Relaxed structures: PdSe

One point defect at a time was put into PdSe: Pd vacancy; Pd-on-Se antisite. The perfect cell has 36 atoms. Its lattice was held, and the atoms relaxed.

PdSe (P-3m1), relaxed in PBEsol (VASP):
{"group": "P-3m1", "cell": {"a": 3.826, "c": 5.634}, "sites": [["Pd", "1a", 0, 0, 0], ["Pd", "1b", 0, 0, 0.5], ["Se", "2d", "1/3", "2/3", 0.7493]]}

A neutral Pd vacancy in PdSe (P-3m1), 36-atom cell, relaxed in PBEsol (VASP):
{"group": "R-3m", "cell": {"a": 11.478, "c": 16.901}, "sites": [["Pd", "3b", 0, 0, 0.5], ["Pd", "6c", 0, 0, 0.16], ["Pd", "6c", 0, 0, 0.3325], ["Pd", "18f", 0, 0.3293, 0], ["Pd", "18g", 0, 0.3413, 0.5], ["Se", "18h", 0.1095, 0.5547, 0.2477], ["Se", "18h", 0.1101, 0.2201, 0.9169], ["Se", "18h", 0.1104, 0.2207, 0.2496]]}

A neutral Pd-on-Se antisite in PdSe (P-3m1), 36-atom cell, relaxed in PBEsol (VASP):
{"group": "R3m", "cell": {"a": 11.478, "c": 16.901}, "sites": [["Pd", "3a", 0, 0, 0.9248], ["Pd", "9b", 0.0617, 0.5309, 0.5544], ["Pd", "9b", 0.106, 0.2121, 0.0445], ["Pd", "9b", 0.1086, 0.2172, 0.728], ["Pd", "9b", 0.1094, 0.2187, 0.392], ["Pd", "9b", 0.1096, 0.2192, 0.2157], ["Pd", "9b", 0.11, 0.2201, 0.5612], ["Se", "3a", 0, 0, 0.2956], ["Se", "3a", 0, 0, 0.6487], ["Se", "9b", 0.2075, 0.1037, 0.8265], ["Se", "9b", 0.2106, 0.1053, 0.1217], ["Se", "9b", 0.2162, 0.1081, 0.4763], ["Se", "18c", 0.0022, 0.3413, 0.9784]]}
